Crystal record: MnPd6In (Cmmm)

This crystal was derived from MnPd6In (I4mm) by rearranging the Mn and In atoms into a pattern of space group Cmmm.

Quantum ESPRESSO relaxed the cell in PBEsol, with GBRV 1.5 ultrasoft PBEsol pseudopotentials, cutoffs of 50 Ry for the orbitals and 400 Ry for the density, and Gaussian smearing of 0.1 eV. That geometry also served for r2SCAN (VASP). A copy was also relaxed with the machine-learned potential MACE-MPA-0.

Computing times, on virtual CPUs of a shared Intel Xeon server
Method | k-points | One run
PBEsol (Quantum ESPRESSO) | 6×6×6 | 15 min on 16 CPUs
r2SCAN (VASP) | 6×6×6 | not given
MACE-MPA-0 | n/a | under 1 s on 1 CPU
PBEsol+DMFT (w2dynamics) | 6×6×6 | not given
One run is the wall time to compute the 16-atom cell from scratch, at fixed geometry with those k-points, plus any analysis of its bands, orbitals and charges, which differs between methods. DMFT's k-points and times are for primitive cells, which can have fewer atoms, and one run covers its bands and all the iterations of its loop.

The formation energy's elemental references include antiferromagnetic fcc Mn. The density of states is a broadened average over interpolated bands, and can be 20% or more from the value at the Fermi level itself. The spins were started parallel, and another order may lie lower.

data_MnPd6In
_symmetry_space_group_name_H-M 'Cmmm'
_symmetry_Int_Tables_number 65
_cell_length_a 5.569
_cell_length_b 15.471
_cell_length_c 5.582
_cell_angle_alpha 90
_cell_angle_beta 90
_cell_angle_gamma 90
loop_
_atom_site_label
_atom_site_fract_x
_atom_site_fract_y
_atom_site_fract_z
Mn1 0 0.376 0
In1 0 0.1241 0.5
Pd1 0 0.1253 0
Pd2 0 0.3741 0.5
Pd3 0.25 0.25 0.245
Pd4 0.2554 0 0.2447

At 0 K, MACE-MPA-0 finds no imaginary vibration in a supercell of 64 atoms. In PBEsol another ordering, of space group I4mm, lies 3 meV/atom lower.

Formation energy (eV/atom): PBEsol gives −0.322, MACE-MPA-0 gives −0.346
Spin moment per atom (μB): PBEsol gives 0.58, r2SCAN gives 0.63
Volume per atom (Å³): PBEsol gives 15.03, MACE-MPA-0 gives 15.96
Bulk modulus (GPa): MACE-MPA-0 gives 137
Density of states within 0.4 eV of E_F (states/eV per atom): PBEsol gives 0.79, r2SCAN gives 0.67

It has no band gap in PBEsol, and the states at the Fermi level are mainly Pd d. Dynamical mean-field theory (PBEsol+DMFT in w2dynamics; U = 6 eV and J = 0.76 eV on Mn d; U = 5.1 eV and J = 0.7 eV on Pd d) describes the paramagnet at 600 K. Such results depend on U and J. The paramagnet is a metal whose carriers scatter off the localised d electrons of Mn, so no mass enhancement is given. It has unscreened d moments of up to 4.1 μB.